Relaxed structures: P

A uniaxial stress strained pure P along [100]. Positive strain is tensile. The atoms and the rest of the lattice relaxed, so that the only stress is the imposed one.

P (Cmce), relaxed in LDA (VASP):
{"group": "Cmce", "cell": {"a": 3.315, "b": 10.188, "c": 4.147}, "sites": [["P", "8f", 0, 0.1063, 0.9284]]}

P (Cmce), relaxed in r2SCAN+D4 (our DFT code):
{"group": "Cmce", "cell": {"a": 3.296, "b": 10.691, "c": 4.47}, "sites": [["P", "8f", 0, 0.0988, 0.9144]]}

P (Cmce), relaxed in SCAN+rVV10 (VASP):
{"group": "Cmce", "cell": {"a": 3.289, "b": 10.653, "c": 4.48}, "sites": [["P", "8f", 0, 0.0987, 0.9133]]}

P (Cmce), -0.75% uniaxial strain along [100], relaxed in r2SCAN+D3(BJ) (our DFT code):
{"group": "Cmce", "cell": {"a": 3.271, "b": 10.625, "c": 4.466}, "sites": [["P", "8f", 0, 0.0995, 0.915]]}

P (Cmce), -0.75% uniaxial strain along [100], relaxed in rVV10 (our DFT code):
{"group": "Cmce", "cell": {"a": 3.32, "b": 10.791, "c": 4.556}, "sites": [["P", "8f", 0, 0.0998, 0.915]]}

P (Cmce), -0.75% uniaxial strain along [100], relaxed in SCAN+rVV10 (VASP):
{"group": "Cmce", "cell": {"a": 3.264, "b": 10.659, "c": 4.5}, "sites": [["P", "8f", 0, 0.0986, 0.913]]}

P (Cmce), -0.75% uniaxial strain along [100], relaxed in HSE06+D3(BJ) (our DFT code):
{"group": "Cmce", "cell": {"a": 3.267, "b": 10.137, "c": 4.228}, "sites": [["P", "8f", 0, 0.1049, 0.9235]]}

P (Cmce), -0.75% uniaxial strain along [100], relaxed in LDA (CP2K):
{"group": "Cmce", "cell": {"a": 3.279, "b": 10.217, "c": 4.223}, "sites": [["P", "8f", 0, 0.1055, 0.9255]]}

P (Cmce), -1.5% uniaxial strain along [100], relaxed in r2SCAN+D3(BJ) (our DFT code):
{"group": "Cmce", "cell": {"a": 3.246, "b": 10.633, "c": 4.487}, "sites": [["P", "8f", 0, 0.0994, 0.9146]]}

P (Cmce), -1.5% uniaxial strain along [100], relaxed in rVV10 (our DFT code):
{"group": "Cmce", "cell": {"a": 3.295, "b": 10.801, "c": 4.577}, "sites": [["P", "8f", 0, 0.0997, 0.9147]]}

P (Cmce), -1.5% uniaxial strain along [100], relaxed in SCAN+rVV10 (VASP):
{"group": "Cmce", "cell": {"a": 3.239, "b": 10.666, "c": 4.52}, "sites": [["P", "8f", 0, 0.0985, 0.9128]]}

P (Cmce), -1.5% uniaxial strain along [100], relaxed in HSE06+D3(BJ) (our DFT code):
{"group": "Cmce", "cell": {"a": 3.243, "b": 10.145, "c": 4.254}, "sites": [["P", "8f", 0, 0.1048, 0.923]]}

P (Cmce), -1.5% uniaxial strain along [100], relaxed in LDA (CP2K):
{"group": "Cmce", "cell": {"a": 3.255, "b": 10.221, "c": 4.256}, "sites": [["P", "8f", 0, 0.1054, 0.9247]]}

P (Cmce), -2.25% uniaxial strain along [100], relaxed in r2SCAN+D3(BJ) (our DFT code):
{"group": "Cmce", "cell": {"a": 3.221, "b": 10.641, "c": 4.508}, "sites": [["P", "8f", 0, 0.0994, 0.9144]]}

P (Cmce), -2.25% uniaxial strain along [100], relaxed in rVV10 (our DFT code):
{"group": "Cmce", "cell": {"a": 3.27, "b": 10.812, "c": 4.597}, "sites": [["P", "8f", 0, 0.0996, 0.9143]]}

P (Cmce), -2.25% uniaxial strain along [100], relaxed in LDA (VASP):
{"group": "Cmce", "cell": {"a": 3.24, "b": 10.211, "c": 4.248}, "sites": [["P", "8f", 0, 0.1058, 0.9258]]}

P (Cmce), -2.25% uniaxial strain along [100], relaxed in r2SCAN+D4 (our DFT code):
{"group": "Cmce", "cell": {"a": 3.222, "b": 10.721, "c": 4.535}, "sites": [["P", "8f", 0, 0.0985, 0.9135]]}

P (Cmce), -2.25% uniaxial strain along [100], relaxed in SCAN+rVV10 (VASP):
{"group": "Cmce", "cell": {"a": 3.215, "b": 10.668, "c": 4.538}, "sites": [["P", "8f", 0, 0.0985, 0.9126]]}

P (Cmce), -2.25% uniaxial strain along [100], relaxed in HSE06+D3(BJ) (our DFT code):
{"group": "Cmce", "cell": {"a": 3.218, "b": 10.145, "c": 4.278}, "sites": [["P", "8f", 0, 0.1048, 0.9227]]}

P (Cmce), -2.25% uniaxial strain along [100], other dimensions held, relaxed in r2SCAN+D3(BJ) (our DFT code):
{"group": "Cmce", "cell": {"a": 3.221, "b": 10.614, "c": 4.443}, "sites": [["P", "8f", 0, 0.1001, 0.9165]]}

P (Cmce), -2.25% uniaxial strain along [100], other dimensions held, relaxed in rVV10 (our DFT code):
{"group": "Cmce", "cell": {"a": 3.27, "b": 10.778, "c": 4.533}, "sites": [["P", "8f", 0, 0.1003, 0.9164]]}

P (Cmce), -2.25% uniaxial strain along [100], other dimensions held, relaxed in SCAN+rVV10 (VASP):
{"group": "Cmce", "cell": {"a": 3.215, "b": 10.654, "c": 4.479}, "sites": [["P", "8f", 0, 0.0989, 0.9144]]}

P (Cmce), -2.25% uniaxial strain along [100], other dimensions held, relaxed in HSE06+D3(BJ) (our DFT code):
{"group": "Cmce", "cell": {"a": 3.218, "b": 10.127, "c": 4.202}, "sites": [["P", "8f", 0, 0.1054, 0.9255]]}

P (Cmce), -2.25% uniaxial strain along [100], other dimensions held, relaxed in LDA (CP2K):
{"group": "Cmce", "cell": {"a": 3.23, "b": 10.214, "c": 4.191}, "sites": [["P", "8f", 0, 0.1061, 0.9275]]}
